Crystal record: Bi2Co4O9 (Pbam)

The starting structure is that of Bi2Fe4O9 (Pbam), with Fe replaced by Co.

VASP relaxed the atoms and the lattice in PBE+U, with PBE PAW potentials (O, Co, Bi), a 520 eV cutoff, Gaussian smearing of 0.05 eV, U = 3.32 eV on Co d and 3×3×4 k-points along the computed cell's own vectors. r2SCAN was run once at that geometry, with no U, from the same starting spins. The spins are collinear and spin–orbit coupling is left out, so no moment has an orbital part. An atom's moment is the part within a sphere round it, so the atoms' moments needn't add up to the cell's. In a test, such moments on V to Ni lay typically 0.2 to 0.4 μB from measured ordered moments. In a test, a search of spin orders like the one below ended with antiparallel spins for three in four known antiferromagnets, and with parallel ones for seven in eight ferromagnets.

Computing times, on virtual CPUs of a shared server
Method | k-points | Work | Runs | Total CPU time
PBE+U (VASP) | 3×3×4 | 1 cell of 30 atoms, relaxed | 23 | 44 h
r2SCAN (VASP) | 3×3×4 | 1 cell of 30 atoms, fixed geometry | 1 | 3.3 h
A total includes any relaxation, mostly from another method's geometry, and further runs for band edges, spin states, other properties or references, whose cells and meshes can differ.

The PBE+U formation energy is against the pure elements, each relaxed by the same method but with no U on Co. It includes the fitted corrections of Wang et al. (2021) that the Materials Project uses: −0.687 eV for each O and −1.638 eV for each Co. In a test on known compounds, such values lay typically 0.05 eV per atom from measured enthalpies, and over 0.18 in one case of ten. It doesn't show whether the crystal is stable against other compounds.

Net spin moment of the 30-atom cell: PBE+U gives 0.00 μB, r2SCAN gives 0.00 μB
Formation energy: PBE+U gives −1.400 eV/atom
Volume: PBE+U gives 12.60 Å³ per atom

In PBE+U the state given has antiparallel spins that cancel, and a gap at the computed k-points. Its spins started with sizes of 0.6 μB on some of the Co. The crystal was first relaxed from a start with parallel spins, and two other patterns of signs were then tried at that geometry. The lower lay 73 meV per atom of Co below the first state, so it was relaxed in its turn and is the one given. The first had parallel spins, with a net moment of 16.00 μB for this cell. An order that wasn't tried may lie lower. The relaxation kept the symmetry of the atoms and their starting spins. Any distortions of under 0.02 Å were then averaged out. r2SCAN reached another spin state than PBE+U did.

The crystal is orthorhombic (Pbam). Its 30-atom cell in POSCAR format:
Bi2Co4O9
1.0
7.706 0 0
0 8.3473 0
0 0 5.878
O Co Bi
18 8 4
Direct
0.5 0.5 0.5
0 0 0.5
0.8696 0.3016 0.244
0.1304 0.6984 0.244
0.3696 0.1984 0.756
0.6304 0.8016 0.756
0.1304 0.6984 0.756
0.8696 0.3016 0.756
0.6304 0.8016 0.244
0.3696 0.1984 0.244
0.6315 0.0854 0.5
0.3685 0.9146 0.5
0.1315 0.4146 0.5
0.8685 0.5854 0.5
0.6467 0.0709 0
0.3533 0.9291 0
0.1467 0.4291 0
0.8533 0.5709 0
0 0.5 0.2542
0.5 0 0.7458
0 0.5 0.7458
0.5 0 0.2542
0.8558 0.1673 0.5
0.1442 0.8327 0.5
0.3558 0.3327 0.5
0.6442 0.6673 0.5
0.661 0.3344 0
0.339 0.6656 0
0.161 0.1656 0
0.839 0.8344 0

Spin moments in μB, in the same order of atoms:
PBE+U: 0.00 0.00 0.12 −0.12 −0.12 0.12 −0.12 0.12 0.12 −0.12 0.18 −0.18 −0.18 0.18 0.00 0.00 0.00 0.00 0.00 0.00 0.00 0.00 2.90 −2.90 −2.90 2.90 0.01 −0.01 −0.01 0.01
r2SCAN: 0.00 0.00 0.01 −0.01 −0.01 0.01 −0.01 0.01 0.01 −0.01 0.08 −0.08 −0.08 0.08 0.00 0.00 0.00 0.00 0.00 0.00 0.00 0.00 0.41 −0.42 −0.42 0.41 0.02 −0.02 −0.02 0.02